Relaxed structures from a DFT study of Ir on In's site in InAs (F-43m)

They can include metastable forms and reference structures, such as a clean host or a free molecule. Learned potentials proposed many of the starting structures, and made any amorphous part.

A periodic cell (As27In26Ir), relaxed in r2SCAN+rVV10:
54
Lattice="9.1235 0 -9.1235 0 9.1235 -9.1235 9.1235 9.1235 0" pbc="T T T"
As 16.907 16.921 -16.914
As 10.599 10.412 -16.754
As 13.698 13.706 -16.742
In 9.135 6.165 -15.237
In 9.161 12.11 -15.208
In 15.215 12.19 -15.214
In 12.172 15.204 -15.203
In 12.215 9.123 -15.147
As 10.665 7.597 -13.656
As 7.612 10.639 -13.663
As 13.685 10.694 -13.684
As 10.638 13.706 -13.671
As 16.74 13.703 -13.693
As 13.686 16.743 -13.684
In 12.16 12.19 -12.15
In 15.202 15.204 -12.164
In 9.131 9.115 -12.145
As 13.657 7.594 -10.666
As 10.625 4.488 -10.625
As 7.61 7.584 -10.635
As 16.767 10.376 -10.617
As 4.578 10.637 -10.63
As 10.639 10.653 -10.638
As 7.606 13.711 -10.646
As 13.677 13.703 -10.62
As 10.451 16.92 -10.469
In 15.232 12.093 -9.152
Ir 9.126 0.141 -9.122
In 9.123 6.05 -9.123
In 2.999 6.167 -9.105
In 15.244 6.162 -9.135
In 6.099 9.114 -9.113
In 12.148 9.113 -9.131
In 3.026 12.103 -9.083
In 9.121 12.186 -9.124
As 7.621 4.488 -7.619
As 4.584 7.6 -7.58
As 10.636 7.582 -7.612
As 13.667 10.635 -7.614
As 7.607 10.653 -7.608
As 10.639 13.707 -7.602
In 6.122 0.035 -6.116
In 3.039 3.061 -6.087
In 6.101 6.033 -6.106
In 9.115 9.113 -6.1
As 4.562 4.551 -4.56
As 7.582 7.591 -4.594
As 10.636 10.636 -4.585
In 6.023 9.106 -3.107
In 3.005 0.036 -3.003
In 6.089 3.058 -3.029
In 3.02 6.033 -3.018
In 9.12 6.159 -3.013
In 9.095 12.098 -3.026

A periodic cell (As27In26Ir, atomic moments summing to 1.3 μB), relaxed in r2SCAN+rVV10:
54
Lattice="9.1235 0 -9.1235 0 9.1235 -9.1235 9.1235 9.1235 0" pbc="T T T"
As 10.497 10.512 -16.865
As 16.883 16.798 -16.872
As 13.681 13.69 -16.724
In 12.126 9.162 -15.238
In 15.198 12.167 -15.202
As 10.652 7.605 -13.692
As 7.623 10.643 -13.687
As 13.684 10.643 -13.685
As 10.651 13.69 -13.687
As 16.714 13.693 -13.685
As 13.683 16.769 -13.686
In 6.071 6.101 -12.17
In 9.132 9.116 -12.161
In 12.17 12.166 -12.168
In 9.111 3.043 -12.139
In 15.243 9.162 -12.131
In 9.116 15.215 -12.145
As 10.647 4.568 -10.648
As 7.603 7.602 -10.642
As 13.7 7.607 -10.648
As 4.554 10.64 -10.623
As 10.648 10.642 -10.646
As 7.599 13.662 -10.648
As 13.684 13.691 -10.647
As 16.867 10.522 -10.514
As 10.489 16.801 -10.494
In 6.115 3.037 -9.135
In 12.129 3.032 -9.108
In 3.018 6.097 -9.107
In 9.124 6.082 -9.123
In 6.083 9.115 -9.112
In 12.166 9.115 -9.131
In 9.125 12.158 -9.121
In 6.109 15.218 -9.132
Ir 9.116 18.219 -9.128
As 7.599 4.568 -7.598
As 4.55 7.607 -7.594
As 10.642 7.604 -7.604
As 7.599 10.642 -7.599
As 13.694 10.639 -7.623
As 10.651 13.661 -7.594
In 6.142 0.023 -6.133
In 3.056 3.03 -6.074
In 9.139 3.036 -6.111
In 0.014 6.092 -6.096
In 6.075 6.095 -6.071
In 12.174 6.098 -6.075
In 9.116 9.117 -6.081
As 4.563 4.553 -4.559
As 7.598 7.605 -4.551
As 10.625 10.645 -4.558
In 2.984 0.025 -2.985
In 6.076 3.031 -3.043
In 3.055 6.095 -3.045

A periodic cell (As27In26Ir, charge +2), relaxed in r2SCAN+rVV10:
54
Lattice="9.1235 0 -9.1235 0 9.1235 -9.1235 9.1235 9.1235 0" pbc="T T T"
As 10.476 10.49 -16.897
As 16.833 16.862 -16.836
As 13.678 13.669 -16.723
As 10.643 7.615 -13.67
As 7.609 10.635 -13.659
As 13.685 10.665 -13.684
As 10.647 13.67 -13.691
As 16.723 13.673 -13.681
As 13.684 16.705 -13.686
In 6.093 6.081 -12.154
In 12.153 12.159 -12.152
In 9.127 9.121 -12.139
As 10.64 4.58 -10.643
As 7.604 7.598 -10.644
As 13.668 7.613 -10.64
As 4.59 10.635 -10.637
As 10.641 10.645 -10.64
As 7.617 13.686 -10.63
As 13.689 13.672 -10.647
As 16.889 10.498 -10.476
As 10.538 16.863 -10.532
In 6.087 3.037 -9.066
In 3.046 6.1 -9.084
In 9.123 6.102 -9.123
In 6.111 9.121 -9.12
In 12.138 9.119 -9.123
In 9.125 12.154 -9.121
Ir 9.119 18.189 -9.126
As 7.604 4.58 -7.606
As 4.58 7.615 -7.603
As 10.641 7.596 -7.603
As 7.607 10.645 -7.604
As 13.656 10.634 -7.609
As 10.631 13.686 -7.614
In 6.071 0.059 -6.069
In 9.071 3.035 -6.091
In 3.038 3.068 -6.083
In 0.035 6.101 -6.078
In 6.071 6.084 -6.064
In 12.155 6.078 -6.092
In 3.03 9.106 -6.094
In 9.122 9.119 -6.103
In 6.095 12.159 -6.092
As 4.562 4.554 -4.561
As 7.605 7.613 -4.572
As 10.638 10.635 -4.587
In 3.056 0.059 -3.052
In 3.058 6.082 -3.054
In 0.052 3.035 -3.033
In 6.089 3.068 -3.035
In 9.097 6.098 -3.039
In 6.095 9.104 -3.025
In 3.033 3.034 -0.054
In 6.082 6.097 -0.033

A periodic cell (As27In26Ir, charge -2), relaxed in r2SCAN+rVV10:
54
Lattice="9.1235 0 -9.1235 0 9.1235 -9.1235 9.1235 9.1235 0" pbc="T T T"
In 12.087 12.141 -18.169
As 10.472 10.485 -16.877
As 16.957 16.776 -16.942
As 13.672 13.697 -16.733
In 12.086 9.194 -15.266
In 9.201 12.148 -15.263
In 15.327 18.215 -15.326
In 15.164 12.16 -15.195
In 12.19 15.223 -15.188
As 10.64 7.58 -13.722
As 7.625 10.643 -13.726
As 13.667 10.607 -13.701
As 10.654 13.696 -13.696
As 16.686 13.703 -13.697
As 13.674 16.823 -13.693
In 12.166 6.101 -12.16
In 9.129 9.106 -12.193
In 6.056 12.112 -12.18
In 12.182 12.16 -12.197
In 15.166 15.233 -12.193
In 15.253 9.196 -12.135
In 18.158 12.171 -12.131
In 9.134 15.194 -12.131
As 10.64 4.55 -10.656
As 13.731 7.59 -10.653
As 10.653 10.625 -10.66
As 7.581 13.631 -10.668
As 13.669 13.704 -10.663
As 7.591 7.603 -10.649
As 4.503 10.636 -10.623
As 16.856 10.512 -10.539
As 10.392 16.782 -10.443
In 15.257 12.159 -9.212
In 12.086 15.209 -9.152
In 9.12 6.07 -9.127
In 6.041 9.107 -9.118
In 12.195 9.108 -9.139
Ir 18.216 9.137 -9.148
In 9.119 12.143 -9.126
In 6.14 15.205 -9.106
As 7.595 4.548 -7.604
As 4.503 7.588 -7.608
As 10.644 7.605 -7.608
As 7.58 10.625 -7.598
As 13.731 10.641 -7.638
As 10.654 13.63 -7.586
In 6.073 6.101 -6.097
In 9.109 9.109 -6.063
In 12.187 12.117 -6.072
In 9.097 15.194 -6.128
As 4.56 4.551 -4.565
As 7.592 7.583 -4.539
As 10.607 10.652 -4.534
In 12.027 9.094 -2.935

A periodic cell (As27In26Ir, charge -2, atomic moments summing to 1.4 μB), relaxed in r2SCAN+rVV10:
54
Lattice="9.1235 0 -9.1235 0 9.1235 -9.1235 9.1235 9.1235 0" pbc="T T T"
In 12.139 12.1 -18.186
In 15.264 15.279 -18.189
As 16.886 16.919 -16.896
As 10.564 10.49 -16.799
As 13.691 13.69 -16.743
In 18.188 15.284 -15.265
In 12.155 9.164 -15.211
In 9.182 12.1 -15.224
In 15.196 12.182 -15.193
In 12.171 15.182 -15.2
In 15.25 18.211 -15.248
As 10.646 7.592 -13.694
As 7.593 10.64 -13.684
As 13.685 10.645 -13.686
As 10.631 13.689 -13.679
As 16.745 13.688 -13.687
As 13.688 16.719 -13.684
In 9.126 9.117 -12.171
In 15.211 9.161 -12.158
In 12.177 12.181 -12.174
In 15.203 15.18 -12.166
In 12.145 6.073 -12.144
In 18.196 12.093 -12.135
In 6.095 12.182 -12.148
In 9.184 15.279 -12.11
In 12.122 18.21 -12.123
As 4.559 10.639 -10.651
As 10.641 4.502 -10.64
As 7.606 7.585 -10.637
As 13.693 7.591 -10.648
As 16.809 10.47 -10.566
As 10.642 10.647 -10.643
As 7.607 13.726 -10.643
As 13.682 13.687 -10.622
As 10.474 16.917 -10.488
In 15.241 12.094 -9.174
In 12.103 15.283 -9.179
Ir 9.131 0.119 -9.119
In 9.124 6.036 -9.122
In 6.072 9.117 -9.117
In 12.174 9.117 -9.127
In 9.122 12.193 -9.123
As 7.607 4.502 -7.603
As 4.55 7.592 -7.598
As 10.64 7.583 -7.608
As 7.603 10.646 -7.603
As 13.684 10.641 -7.595
As 10.638 13.725 -7.606
In 3.031 3.064 -6.094
In 6.101 6.074 -6.099
In 9.12 9.115 -6.073
As 4.562 4.565 -4.56
As 7.597 7.592 -4.553
As 10.653 10.64 -4.565

A periodic cell (As27In26Ir, charge -4), relaxed in r2SCAN+rVV10:
54
Lattice="9.1235 0 -9.1235 0 9.1235 -9.1235 9.1235 9.1235 0" pbc="T T T"
In 12.08 12.069 -18.131
In 15.266 15.31 -18.12
As 10.428 10.407 -16.942
As 13.671 13.673 -16.76
As 16.828 16.957 -16.811
In 12.085 9.245 -15.279
In 9.232 12.061 -15.278
In 18.138 15.298 -15.259
In 15.172 12.203 -15.163
In 12.155 15.145 -15.21
In 15.215 18.224 -15.194
As 10.636 7.623 -13.711
As 13.679 10.623 -13.683
As 7.585 10.687 -13.672
As 10.603 13.673 -13.698
As 16.776 13.664 -13.662
As 13.72 16.632 -13.701
In 9.122 9.142 -12.176
In 12.193 12.203 -12.195
In 12.227 18.203 -12.202
In 12.145 6.135 -12.127
In 15.281 9.267 -12.07
In 18.153 12.054 -12.07
In 6.113 12.238 -12.11
In 15.233 15.14 -12.15
In 9.231 15.302 -12.101
As 10.654 4.518 -10.646
As 7.608 7.597 -10.63
As 13.72 7.632 -10.625
As 4.556 10.676 -10.65
As 10.647 10.672 -10.636
As 13.72 13.658 -10.608
As 7.623 13.793 -10.61
As 10.624 16.921 -10.595
As 16.965 10.396 -10.407
In 15.298 12.054 -9.212
In 12.136 15.278 -9.226
In 9.125 6.029 -9.111
In 6.063 9.141 -9.114
In 12.191 9.146 -9.102
In 9.129 12.227 -9.108
Ir 9.174 18.065 -9.146
As 7.593 4.518 -7.579
As 4.532 7.619 -7.598
As 10.64 7.599 -7.596
As 7.604 10.669 -7.588
As 13.69 10.686 -7.567
As 10.64 13.788 -7.608
In 3.016 3.112 -6.089
In 6.11 6.13 -6.085
In 9.133 9.143 -6.042
As 4.565 4.613 -4.542
As 7.606 7.634 -4.512
As 10.677 10.671 -4.539

A periodic cell (As27In26Ir, charge -3, atomic moments summing to 0.7 μB), relaxed in r2SCAN+rVV10:
54
Lattice="9.1235 0 -9.1235 0 9.1235 -9.1235 9.1235 9.1235 0" pbc="T T T"
In 12.114 12.125 -18.155
In 15.277 15.264 -18.159
As 10.502 10.502 -16.86
As 16.918 16.881 -16.891
As 13.687 13.694 -16.729
In 12.111 9.212 -15.252
In 18.181 15.252 -15.259
In 15.288 18.205 -15.264
In 9.215 12.127 -15.248
In 15.179 12.181 -15.169
In 12.185 15.196 -15.187
As 10.64 7.604 -13.713
As 13.69 10.616 -13.677
As 7.607 10.665 -13.699
As 10.646 13.692 -13.684
As 16.738 13.691 -13.675
As 13.696 16.752 -13.682
In 9.131 9.132 -12.182
In 12.198 12.18 -12.187
In 15.2 15.194 -12.174
In 12.161 6.125 -12.14
In 15.274 9.22 -12.092
In 18.173 12.123 -12.106
In 6.089 12.176 -12.144
In 9.204 15.252 -12.102
In 12.105 18.195 -12.092
As 10.657 4.54 -10.646
As 7.606 7.603 -10.639
As 13.729 7.611 -10.626
As 4.537 10.654 -10.635
As 10.653 10.656 -10.644
As 7.604 13.718 -10.638
As 13.702 13.688 -10.633
As 16.892 10.499 -10.485
As 10.485 16.857 -10.471
In 15.271 12.12 -9.197
In 12.119 15.245 -9.187
In 9.128 6.053 -9.117
Ir 0.027 9.145 -9.122
In 6.064 9.129 -9.111
In 12.194 9.135 -9.115
In 9.129 12.199 -9.114
As 7.6 4.539 -7.586
As 4.529 7.604 -7.601
As 10.648 7.603 -7.597
As 7.6 10.654 -7.589
As 13.719 10.659 -7.593
As 10.659 13.708 -7.588
In 3.052 3.051 -6.071
In 6.103 6.123 -6.083
In 9.127 9.131 -6.048
As 4.57 4.588 -4.549
As 7.616 7.609 -4.514
As 10.653 10.657 -4.529

A periodic cell (As27In26Ir, charge -1, atomic moments summing to 0.7 μB), relaxed in r2SCAN+rVV10:
54
Lattice="9.1235 0 -9.1235 0 9.1235 -9.1235 9.1235 9.1235 0" pbc="T T T"
In 12.133 12.12 -18.177
In 15.253 15.253 -18.23
As 16.932 16.858 -16.924
As 10.558 10.469 -16.785
As 13.688 13.706 -16.727
In 6.163 9.13 -15.273
In 9.113 6.129 -15.238
In 12.162 9.151 -15.189
In 9.184 12.13 -15.215
In 15.194 12.179 -15.197
In 12.179 15.217 -15.188
As 10.657 7.585 -13.675
As 7.621 10.638 -13.68
As 13.68 10.656 -13.682
As 10.647 13.707 -13.672
As 16.72 13.704 -13.686
As 13.681 16.783 -13.679
In 9.134 9.107 -12.156
In 15.196 9.147 -12.174
In 6.079 12.15 -12.154
In 12.172 12.181 -12.163
In 15.185 15.217 -12.169
In 12.151 6.05 -12.14
In 18.186 12.122 -12.138
In 9.132 15.25 -12.125
As 13.687 7.586 -10.655
As 10.632 4.501 -10.631
As 7.605 7.587 -10.632
As 16.805 10.448 -10.574
As 4.551 10.633 -10.617
As 10.645 10.645 -10.641
As 7.594 13.682 -10.65
As 13.675 13.705 -10.627
As 10.423 16.859 -10.448
In 15.239 12.114 -9.174
Ir 9.125 0.099 -9.116
In 9.12 6.043 -9.119
In 6.078 9.106 -9.104
In 12.163 9.104 -9.132
In 9.122 12.177 -9.119
In 12.106 15.26 -9.123
As 7.608 4.503 -7.604
As 4.552 7.59 -7.582
As 10.634 7.585 -7.607
As 7.597 10.645 -7.598
As 13.689 10.63 -7.619
As 10.648 13.678 -7.586
In 6.09 6.052 -6.095
In 9.107 9.105 -6.08
In 12.169 12.15 -6.077
As 4.56 4.542 -4.555
As 7.581 7.584 -4.562
As 10.619 10.636 -4.56
In 2.958 0.01 -2.961

A periodic cell (As27In26Ir, charge +1, atomic moments summing to 0.7 μB), relaxed in r2SCAN+rVV10:
54
Lattice="9.1235 0 -9.1235 0 9.1235 -9.1235 9.1235 9.1235 0" pbc="T T T"
As 16.856 16.883 -16.865
As 10.538 10.453 -16.826
As 13.688 13.691 -16.732
In 9.147 6.136 -15.216
In 9.124 12.131 -15.206
As 10.658 7.608 -13.661
As 7.614 10.638 -13.655
As 13.685 10.679 -13.683
As 10.645 13.691 -13.679
As 16.731 13.689 -13.689
As 13.686 16.724 -13.684
In 6.086 6.082 -12.157
In 12.158 12.177 -12.15
In 9.131 9.115 -12.137
As 13.661 7.606 -10.658
As 10.636 4.527 -10.634
As 7.611 7.586 -10.636
As 4.589 10.636 -10.632
As 10.639 10.653 -10.639
As 7.612 13.706 -10.638
As 13.683 13.689 -10.632
As 16.827 10.442 -10.547
As 10.504 16.883 -10.516
Ir 9.122 0.018 -9.125
In 3.025 6.137 -9.093
In 9.123 6.064 -9.122
In 15.219 6.132 -9.146
In 6.108 9.114 -9.115
In 12.139 9.113 -9.13
In 3.034 12.128 -9.126
In 15.22 12.126 -9.106
In 9.121 12.174 -9.124
As 7.614 4.527 -7.606
As 4.584 7.609 -7.587
As 10.635 7.586 -7.611
As 13.657 10.633 -7.613
As 7.606 10.653 -7.607
As 10.633 13.702 -7.61
In 6.093 0.057 -6.085
In 3.035 3.068 -6.09
In 6.085 6.053 -6.084
In 12.162 6.083 -6.086
In 3.059 9.121 -6.061
In 9.116 9.114 -6.107
In 6.09 12.177 -6.092
As 4.562 4.547 -4.561
As 7.59 7.604 -4.586
As 10.634 10.636 -4.593
In 6.062 9.111 -3.064
In 3.036 0.057 -3.034
In 6.093 3.066 -3.029
In 3.039 6.053 -3.036
In 9.107 6.131 -3.033
In 9.136 12.129 -3.034

A periodic cell (As64In63Ir), relaxed in r2SCAN+rVV10:
128
Lattice="-12.1647 0 12.1647 0 12.1647 12.1647 -12.1647 12.1647 0" pbc="T T T"
In -2.981 0.032 2.987
In -3.023 6.037 3.018
In -9.132 6.101 3.034
In -6.068 9.104 3.041
In -12.153 9.221 2.997
In -12.128 15.131 3.012
In -9.057 12.172 3.116
As -4.561 4.551 4.56
As -7.601 7.599 4.565
As -10.618 10.647 4.584
As -13.67 13.681 4.577
In -6.082 0.009 6.082
In -6.085 6.072 6.081
In -15.196 9.136 6.083
In -9.124 9.103 6.101
In -3.045 9.099 6.058
In -12.148 12.16 6.097
In -6.084 12.158 6.082
In -15.199 15.213 6.088
As -7.606 4.55 7.605
As -10.646 7.581 7.621
As -4.567 7.598 7.597
As -13.676 10.646 7.616
As -7.604 10.638 7.603
As -16.723 13.687 7.61
As -10.639 13.695 7.611
As -13.679 16.737 7.609
In -9.147 6.037 9.143
In -15.207 6.082 9.123
In -3.036 6.1 9.129
In -18.249 9.137 9.136
In -12.163 9.114 9.132
In -6.104 9.101 9.122
In -15.199 12.167 9.132
In -9.122 12.164 9.121
In -18.247 15.211 9.134
In -12.16 15.216 9.131
In -9.182 0.032 9.181
As -7.624 7.578 10.646
As -10.643 10.645 10.643
As -4.583 10.645 10.612
As -13.681 13.692 10.649
As -7.611 13.694 10.64
As -10.649 16.745 10.65
As -13.684 19.799 10.641
As -10.662 4.495 10.662
As -13.679 7.588 10.652
As -16.716 10.647 10.655
As -19.76 13.679 10.662
As -16.722 16.736 10.65
In -2.983 9.227 12.145
In -6.094 12.158 12.146
In -3.004 15.126 12.135
Ir -12.171 0.177 12.16
In -12.165 6.049 12.165
In -15.199 9.115 12.167
In -9.133 9.114 12.163
In -21.343 9.224 12.181
In -18.237 12.16 12.183
In -12.165 12.164 12.165
In -21.33 15.125 12.203
In -15.2 15.215 12.17
In -9.13 15.216 12.161
In -18.242 18.259 12.175
In -12.165 18.279 12.165
As -13.48 23.021 13.493
As -13.666 4.494 13.67
As -16.71 7.582 13.684
As -10.65 7.586 13.679
As -19.753 10.65 13.715
As -13.687 10.645 13.687
As -7.614 10.646 13.675
As -22.841 13.435 13.667
As -16.72 13.694 13.691
As -10.648 13.692 13.681
As -4.573 13.675 13.671
As -19.786 16.705 13.685
As -13.681 16.745 13.68
As -7.609 16.737 13.68
As -16.686 19.824 13.663
As -10.647 19.802 13.687
In -12.166 9.114 15.197
In -6.077 9.139 15.195
In -15.209 12.164 15.208
In -9.13 12.167 15.198
In -18.232 15.221 15.215
In -12.169 15.216 15.199
In -6.085 15.211 15.196
In -21.284 18.25 15.21
In -15.194 18.281 15.196
As -13.684 7.577 16.705
As -16.729 10.638 16.725
As -10.653 10.645 16.715
As -13.69 13.694 16.718
As -7.607 13.687 16.721
As -22.806 16.708 16.713
As -10.65 16.738 16.721
As -16.713 16.762 16.718
As -19.761 19.784 16.729
As -13.669 19.818 16.695
As -16.691 22.827 16.695
As -19.731 13.721 16.764
In -9.131 9.138 18.249
In -12.183 12.159 18.233
In -15.212 15.218 18.234
In -9.132 15.213 18.241
In -18.244 18.26 18.25
In -12.177 18.257 18.244
In -21.278 15.222 18.265
In -24.318 18.26 18.253
As -13.715 10.642 19.741
As -16.762 13.715 19.731
As -10.657 13.677 19.752
As -13.687 16.706 19.784
As -19.774 16.762 19.783
As -22.825 19.822 19.805
As -16.728 19.782 19.77
As -19.8 22.827 19.803
In -15.273 12.167 21.214
In -12.179 9.224 21.337
In -12.194 15.132 21.315
In -18.257 15.217 21.284
In -21.297 18.28 21.302
As -13.657 13.448 22.824
As -16.706 16.703 22.81
As -19.802 19.821 22.83
As -23.009 23.022 23.007
In -18.25 18.256 24.319

A periodic cell (As64In63Ir, charge +1, atomic moments summing to 0.7 μB), relaxed in r2SCAN+rVV10:
128
Lattice="-12.1647 0 12.1647 0 12.1647 12.1647 -12.1647 12.1647 0" pbc="T T T"
In -3.014 0.041 3.018
In -6.093 3.054 3.039
In -9.126 6.095 3.039
In -3.037 6.064 3.036
In -6.07 9.11 3.048
In -12.145 9.18 3.02
In -12.165 15.157 3.021
In -9.106 12.159 3.062
As -4.561 4.554 4.561
As -7.601 7.601 4.564
As -10.629 10.648 4.58
As -13.675 13.68 4.582
In -6.082 0.009 6.083
In -9.125 3.055 6.069
In -3.041 3.055 6.095
In -12.171 6.087 6.082
In -6.084 6.077 6.081
In -15.196 9.132 6.093
In -9.117 9.11 6.096
In -3.05 9.108 6.066
In -12.153 12.158 6.106
In -9.119 15.21 6.1
As -7.605 4.554 7.604
As -10.648 7.593 7.613
As -4.566 7.6 7.599
As -13.678 10.644 7.618
As -7.604 10.647 7.603
As -16.721 13.682 7.609
As -10.642 13.69 7.614
As -13.675 16.734 7.611
In -9.149 0.041 9.147
In -6.072 3.054 9.124
In -15.202 6.085 9.128
In -9.13 6.064 9.127
In -3.041 6.094 9.123
In -18.238 9.133 9.136
In -12.161 9.118 9.134
In -6.098 9.109 9.114
In -15.197 12.166 9.132
In -9.126 12.162 9.126
In -3.058 12.158 9.103
In -12.163 15.209 9.133
In -6.092 15.207 9.126
In -9.132 18.26 9.137
As -7.614 7.592 10.648
As -10.645 10.646 10.645
As -4.58 10.648 10.627
As -13.681 13.687 10.649
As -7.614 13.69 10.643
As -13.682 19.784 10.645
As -10.654 4.529 10.653
As -13.68 7.595 10.65
As -16.711 10.644 10.652
As -19.75 13.678 10.654
As -16.718 16.733 10.653
As -10.649 16.735 10.65
In -3.012 9.185 12.139
Ir -12.168 0.043 12.162
In -18.246 6.086 12.161
In -12.165 6.071 12.164
In -6.082 6.087 12.168
In -15.195 9.119 12.168
In -9.134 9.119 12.162
In -21.315 9.182 12.188
In -18.226 12.158 12.176
In -12.164 12.164 12.165
In -6.104 12.159 12.153
In -21.314 15.155 12.162
In -15.197 15.208 12.166
In -9.132 15.209 12.164
In -3.018 15.157 12.17
In -12.164 18.26 12.165
As -13.53 22.972 13.539
As -22.905 13.485 13.594
As -13.675 4.529 13.678
As -16.716 7.594 13.683
As -10.649 7.594 13.68
As -19.752 10.649 13.701
As -13.684 10.646 13.684
As -7.617 10.644 13.678
As -16.716 13.69 13.687
As -10.648 13.687 13.681
As -4.58 13.678 13.677
As -19.787 16.701 13.69
As -13.68 16.735 13.68
As -7.611 16.734 13.677
As -16.699 19.803 13.678
As -10.648 19.787 13.684
In -9.124 6.088 15.204
In -12.167 9.119 15.195
In -6.088 9.135 15.196
In -15.204 12.162 15.204
In -9.132 12.167 15.197
In -18.232 15.209 15.208
In -12.165 15.209 15.197
In -15.194 18.26 15.196
As -13.681 7.592 16.715
As -16.727 10.647 16.725
As -10.651 10.643 16.712
As -19.763 13.707 16.731
As -13.687 13.69 16.715
As -7.607 13.681 16.721
As -22.802 16.702 16.709
As -16.719 16.747 16.723
As -10.653 16.735 16.718
As -19.763 19.773 16.728
As -13.682 19.801 16.705
As -16.701 22.81 16.705
In -12.159 6.087 18.248
In -9.131 9.134 18.239
In -18.247 12.167 18.247
In -12.176 12.159 18.224
In -15.206 15.208 18.235
In -18.244 18.255 18.249
As -13.701 10.647 19.747
As -10.652 13.68 19.747
As -16.73 13.704 19.764
As -19.768 16.747 19.777
As -13.691 16.704 19.785
As -22.812 19.802 19.793
As -16.726 19.772 19.77
As -19.789 22.81 19.792
In -12.186 9.184 21.313
In -12.162 15.16 21.305
As -16.705 16.702 22.806
As -19.79 19.802 22.816
As -13.588 13.495 22.899
As -22.959 22.973 22.961

A periodic cell (As64In63Ir), relaxed in r2SCAN+rVV10:
128
Lattice="-12.1647 0 12.1647 0 12.1647 12.1647 -12.1647 12.1647 0" pbc="T T T"
Ir -0.022 0.03 0.017
In -3.003 0.005 3.007
In -9.124 6.091 3.036
In -3.034 6.058 3.034
In -6.076 9.111 3.041
In -12.165 9.176 3.016
In -12.149 15.159 3.01
As -4.56 4.55 4.56
As -7.601 7.599 4.564
As -10.637 10.652 4.57
As -13.674 13.68 4.564
In -6.083 0.008 6.083
In -12.168 6.089 6.077
In -6.082 6.07 6.082
In -15.205 9.137 6.083
In -9.123 9.112 6.091
In -3.041 9.111 6.073
In -12.157 12.167 6.096
In -6.083 12.156 6.082
In -15.199 15.205 6.086
As -7.604 4.551 7.604
As -10.645 7.593 7.61
As -4.564 7.599 7.6
As -13.679 10.645 7.612
As -7.604 10.644 7.606
As -16.721 13.684 7.608
As -10.639 13.696 7.611
As -13.679 16.733 7.606
In -9.129 6.06 9.131
In -3.038 6.092 9.125
In -18.254 9.139 9.128
In -12.166 9.116 9.131
In -6.086 9.114 9.124
In -15.2 12.165 9.132
In -9.125 12.166 9.127
In -18.243 15.205 9.129
In -12.16 15.216 9.132
In -9.164 0.014 9.161
As -10.649 4.534 10.647
As -13.683 7.59 10.648
As -7.607 7.594 10.645
As -10.645 10.642 10.646
As -4.562 10.654 10.636
As -13.681 13.692 10.648
As -7.607 13.694 10.641
As -16.723 16.733 10.648
As -10.644 16.747 10.646
As -13.685 19.793 10.645
As -16.721 10.645 10.652
As -19.766 13.684 10.654
In -12.164 6.062 12.165
In -15.201 9.116 12.165
In -9.129 9.116 12.166
In -21.334 9.193 12.172
In -3.01 9.179 12.165
In -18.24 12.168 12.173
In -12.165 12.165 12.165
In -6.09 12.166 12.157
In -21.316 15.166 12.181
In -15.199 15.215 12.17
In -9.13 15.215 12.16
In -18.242 18.253 12.17
In -12.164 18.271 12.165
As -13.539 22.951 13.545
As -22.927 13.532 13.551
As -13.679 4.532 13.68
As -16.72 7.591 13.684
As -10.646 7.59 13.683
As -13.684 10.641 13.684
As -7.608 10.644 13.679
As -19.763 10.653 13.697
As -16.721 13.694 13.69
As -10.647 13.691 13.681
As -4.557 13.678 13.674
As -19.777 16.717 13.684
As -13.684 16.746 13.684
As -7.604 16.731 13.68
As -16.711 19.8 13.677
As -10.647 19.793 13.687
In -12.163 9.116 15.2
In -6.079 9.137 15.205
In -21.302 12.174 15.196
In -15.204 12.165 15.203
In -9.129 12.165 15.198
In -18.241 15.219 15.209
In -12.17 15.215 15.198
In -6.081 15.203 15.197
In -21.282 18.247 15.211
In -15.202 18.275 15.201
As -13.683 7.591 16.719
As -16.725 10.643 16.724
As -10.649 10.644 16.719
As -19.771 13.698 16.724
As -13.69 13.694 16.719
As -7.604 13.683 16.718
As -22.808 16.713 16.714
As -10.648 16.733 16.721
As -16.725 16.751 16.722
As -19.769 19.783 16.728
As -13.679 19.799 16.715
As -16.71 22.823 16.712
In -12.171 12.167 18.235
In -15.211 15.22 18.237
In -9.127 15.206 18.238
In -18.247 18.266 18.248
In -9.125 9.139 18.252
In -21.283 15.219 18.257
In -24.322 18.255 18.253
As -13.695 10.653 19.759
As -16.725 13.7 19.767
As -10.652 13.685 19.761
As -13.687 16.719 19.774
As -19.772 16.754 19.773
As -22.821 19.809 19.791
As -16.729 19.784 19.773
As -19.789 22.827 19.789
In -12.171 9.191 21.328
In -15.192 12.177 21.297
In -18.255 15.219 21.284
In -12.18 15.17 21.307
In -15.211 18.248 21.284
In -21.293 18.279 21.295
As -16.714 16.714 22.809
As -19.793 19.811 22.824
As -13.547 13.537 22.919
As -22.969 22.993 22.966
In -15.171 15.159 24.311
In -18.253 18.255 24.323
